Relaxed structures: MgHgZn2Te4

In MgHgZn2Te4, every Te atom was replaced by S or Se. Each began in the structure of MgHgZn2Te4, and the atoms and the lattice relaxed within its symmetry.

MgHgZn2Te4 (P-4m2), relaxed in HISS:
{"group": "P-4m2", "cell": {"a": 4.44, "c": 12.663}, "sites": [["Hg", "1a", 0, 0, 0], ["Mg", "1d", 0, 0, 0.5], ["Te", "2g", 0, 0.5, 0.1349], ["Te", "2g", 0, 0.5, 0.6319], ["Zn", "2f", 0.5, 0.5, 0.2508]]}

MgHgZn2S4 (P-4m2), relaxed in PBEsol:
{"group": "P-4m2", "cell": {"a": 3.913, "c": 11.211}, "sites": [["Hg", "1a", 0, 0, 0], ["Mg", "1d", 0, 0, 0.5], ["S", "2g", 0, 0.5, 0.1426], ["S", "2g", 0, 0.5, 0.6293], ["Zn", "2f", 0.5, 0.5, 0.2559]]}

MgHgZn2S4 (P-4m2), relaxed in r2SCAN:
{"group": "P-4m2", "cell": {"a": 3.933, "c": 11.289}, "sites": [["Hg", "1a", 0, 0, 0], ["Mg", "1d", 0, 0, 0.5], ["S", "2g", 0, 0.5, 0.1436], ["S", "2g", 0, 0.5, 0.6277], ["Zn", "2f", 0.5, 0.5, 0.257]]}

MgHgZn2S4 (P-4m2), relaxed in HISS:
{"group": "P-4m2", "cell": {"a": 3.929, "c": 11.227}, "sites": [["Hg", "1a", 0, 0, 0], ["Mg", "1d", 0, 0, 0.5], ["S", "2g", 0, 0.5, 0.1414], ["S", "2g", 0, 0.5, 0.628], ["Zn", "2f", 0.5, 0.5, 0.256]]}

MgHgZn2Se4 (P-4m2), relaxed in PBEsol:
{"group": "P-4m2", "cell": {"a": 4.109, "c": 11.754}, "sites": [["Hg", "1a", 0, 0, 0], ["Mg", "1d", 0, 0, 0.5], ["Se", "2g", 0, 0.5, 0.1405], ["Se", "2g", 0, 0.5, 0.63], ["Zn", "2f", 0.5, 0.5, 0.2546]]}

MgHgZn2Se4 (P-4m2), relaxed in r2SCAN:
{"group": "P-4m2", "cell": {"a": 4.129, "c": 11.826}, "sites": [["Hg", "1a", 0, 0, 0], ["Mg", "1d", 0, 0, 0.5], ["Se", "2g", 0, 0.5, 0.1415], ["Se", "2g", 0, 0.5, 0.6285], ["Zn", "2f", 0.5, 0.5, 0.2556]]}

MgHgZn2Se4 (P-4m2), relaxed in HISS:
{"group": "P-4m2", "cell": {"a": 4.123, "c": 11.768}, "sites": [["Hg", "1a", 0, 0, 0], ["Mg", "1d", 0, 0, 0.5], ["Se", "2g", 0, 0.5, 0.1394], ["Se", "2g", 0, 0.5, 0.629], ["Zn", "2f", 0.5, 0.5, 0.2545]]}
